Crystal record: LaCuGaAl2 (Imm2)

This crystal was built from LaPdGaAl2 (Imm2) by replacing Pd by Cu.

How was it computed?
We optimised the atoms and lattice with plane-wave r2SCAN in our DFT code, keeping the symmetry. For comparison we relaxed it with PBEsol (our DFT code).

Computing times, on virtual CPUs of a shared AMD EPYC server
Method | k-points | One run
r2SCAN (our DFT code) | 9×9×9 | 64 s on 1 CPU
PBEsol (our DFT code) | 9×9×9 | 31 s on 1 CPU
MS2 (VASP) | 9×9×9 | not given
mBEEF (VASP) | 9×9×9 | not given
HSE06 (our DFT code) | 7×7×7 | 63 s on 4 CPUs
One run is the wall time to compute the 5-atom cell from scratch, at fixed geometry with those k-points, plus any analysis of its bands, orbitals and charges, which differs between methods.

The plasma energy is the unscreened one, from the bands' slopes on the Fermi surface, which was sampled on a fine grid of its own, and not on the k-mesh. It is not the plasmon's energy, which is shifted by transitions between bands. Among metals that have been measured, Drude fits to optical data mostly come within 10% of such values for simple and noble metals. They are up to about 40% lower for transition metals and their compounds, and lower still for strongly correlated ones. The mean over directions is a root mean square. The resistivity is only the part that phonons cause in a perfect, ordered crystal, by the Boltzmann equation with harmonic phonons and no thermal expansion. In tests, half of 74 compounds measured 1.1 to 2 times r2SCAN's value, or 1.2 to 2.1 times PBEsol's, in part from their defects. A quarter measured more, carbides often several times as much, and a few about a third less than was computed. The mean over directions is the inverse of the mean conductivity, and is near a polycrystal's value.

Where are the atoms?
Orthorhombic, Imm2 (No. 44), with a = 4.271 Å, b = 4.306 Å, c = 10.537 Å
Al 2a (0, 0, 0.4076), 2b (0, 1/2, 0.2533)
Ga 2b (1/2, 0, 0.2546)
Cu 2a (0, 0, 0.6376)
La 2a (0, 0, 0.0049)

What is known of its stability?
At 0 K, r2SCAN finds no imaginary vibration in a supercell of 135 atoms.

What does the calculation predict?
Property | Method and value
Formation energy (eV/atom) | r2SCAN gives −0.533, PBEsol gives −0.498
Volume per atom (Å³) | r2SCAN gives 19.38, PBEsol gives 18.95
Resistivity from phonons at 300 K (mean over directions), in μΩ cm | r2SCAN gives 17.2, PBEsol gives 15.4
Drude plasma energy (mean over directions), in eV | r2SCAN gives 4.42, PBEsol gives 4.31

It has no band gap in r2SCAN. It has none in HSE06 either.